Relaxed structures: NbPt4

In NbPt4, every Pt atom was replaced by Ni, Cu, Pd or Ir. Each began in the structure of NbPt4, and the atoms and the lattice relaxed within its symmetry.

NbPt4 (I4/m), relaxed in MS1 (VASP):
{"group": "I4/m", "cell": {"a": 6.241, "c": 3.899}, "sites": [["Nb", "2a", 0, 0, 0], ["Pt", "8h", 0.1018, 0.7025, 0.5]]}

NbPt4 (I4/m), relaxed in HISS (our DFT code):
{"group": "I4/m", "cell": {"a": 6.27, "c": 3.897}, "sites": [["Nb", "2a", 0, 0, 0], ["Pt", "8h", 0.1013, 0.7037, 0.5]]}

NbPt4 (I4/m), relaxed in LDA (SIESTA):
{"group": "I4/m", "cell": {"a": 6.224, "c": 3.891}, "sites": [["Nb", "2a", 0, 0, 0], ["Pt", "8h", 0.1017, 0.7026, 0.5]]}

NbNi4 (I4/m), relaxed in MS1 (VASP):
{"group": "I4/m", "cell": {"a": 5.729, "c": 3.552}, "sites": [["Nb", "2a", 0, 0, 0], ["Ni", "8h", 0.095, 0.6935, 0.5]]}

NbNi4 (I4/m), relaxed in LDA (SIESTA):
{"group": "I4/m", "cell": {"a": 5.671, "c": 3.52}, "sites": [["Nb", "2a", 0, 0, 0], ["Ni", "8h", 0.0958, 0.694, 0.5]]}

NbCu4 (I4/m), relaxed in MS1 (VASP):
{"group": "I4/m", "cell": {"a": 5.662, "c": 3.946}, "sites": [["Cu", "8h", 0.0838, 0.6975, 0.5], ["Nb", "2a", 0, 0, 0]]}

NbPd4 (I4/m), relaxed in MS1 (VASP):
{"group": "I4/m", "cell": {"a": 6.25, "c": 3.846}, "sites": [["Nb", "2a", 0, 0, 0], ["Pd", "8h", 0.1, 0.703, 0.5]]}

NbPd4 (I4/m), relaxed in HSE06 (our DFT code):
{"group": "I4/m", "cell": {"a": 6.297, "c": 3.821}, "sites": [["Nb", "2a", 0, 0, 0], ["Pd", "8h", 0.0996, 0.7045, 0.5]]}

NbPd4 (I4/m), relaxed in LDA (SIESTA):
{"group": "I4/m", "cell": {"a": 6.176, "c": 3.814}, "sites": [["Nb", "2a", 0, 0, 0], ["Pd", "8h", 0.0999, 0.7022, 0.5]]}

NbIr4 (I4/m), relaxed in PBEsol (our DFT code):
{"group": "I4/m", "cell": {"a": 6.12, "c": 3.9}, "sites": [["Ir", "8h", 0.1013, 0.6962, 0.5], ["Nb", "2a", 0, 0, 0]]}

NbIr4 (I4/m), relaxed in MS1 (VASP):
{"group": "I4/m", "cell": {"a": 6.106, "c": 3.884}, "sites": [["Ir", "8h", 0.1007, 0.6955, 0.5], ["Nb", "2a", 0, 0, 0]]}

NbIr4 (I4/m), relaxed in HISS (our DFT code):
{"group": "I4/m", "cell": {"a": 6.1, "c": 3.888}, "sites": [["Ir", "8h", 0.102, 0.6935, 0.5], ["Nb", "2a", 0, 0, 0]]}

NbIr4 (I4/m), relaxed in HSE06 (our DFT code):
{"group": "I4/m", "cell": {"a": 6.118, "c": 3.901}, "sites": [["Ir", "8h", 0.102, 0.6943, 0.5], ["Nb", "2a", 0, 0, 0]]}

NbIr4 (I4/m), relaxed in LDA (SIESTA):
{"group": "I4/m", "cell": {"a": 6.088, "c": 3.884}, "sites": [["Ir", "8h", 0.1014, 0.6968, 0.5], ["Nb", "2a", 0, 0, 0]]}

NbNi4 (I4/m), held on the lattice of NbPt4, relaxed in r2SCAN (our DFT code):
{"group": "I4/m", "cell": {"a": 6.304, "c": 3.929}, "sites": [["Nb", "2a", 0, 0, 0], ["Ni", "8h", 0.1023, 0.7124, 0.5]]}

NbNi4 (I4/m), held on the lattice of NbPt4, relaxed in PBEsol (our DFT code):
{"group": "I4/m", "cell": {"a": 6.261, "c": 3.912}, "sites": [["Nb", "2a", 0, 0, 0], ["Ni", "8h", 0.1008, 0.7066, 0.5]]}

NbNi4 (I4/m), held on the lattice of NbPt4, relaxed in MS1 (VASP):
{"group": "I4/m", "cell": {"a": 6.241, "c": 3.899}, "sites": [["Nb", "2a", 0, 0, 0], ["Ni", "8h", 0.0983, 0.7024, 0.5]]}

NbNi4 (I4/m), held on the lattice of NbPt4, relaxed in HSE06 (our DFT code):
{"group": "I4/m", "cell": {"a": 6.286, "c": 3.909}, "sites": [["Nb", "2a", 0, 0, 0], ["Ni", "8h", 0.1033, 0.7192, 0.5]]}

NbNi4 (I4/m), held on the lattice of NbPt4, relaxed in LDA (SIESTA):
{"group": "I4/m", "cell": {"a": 6.224, "c": 3.891}, "sites": [["Nb", "2a", 0, 0, 0], ["Ni", "8h", 0.0994, 0.7046, 0.5]]}
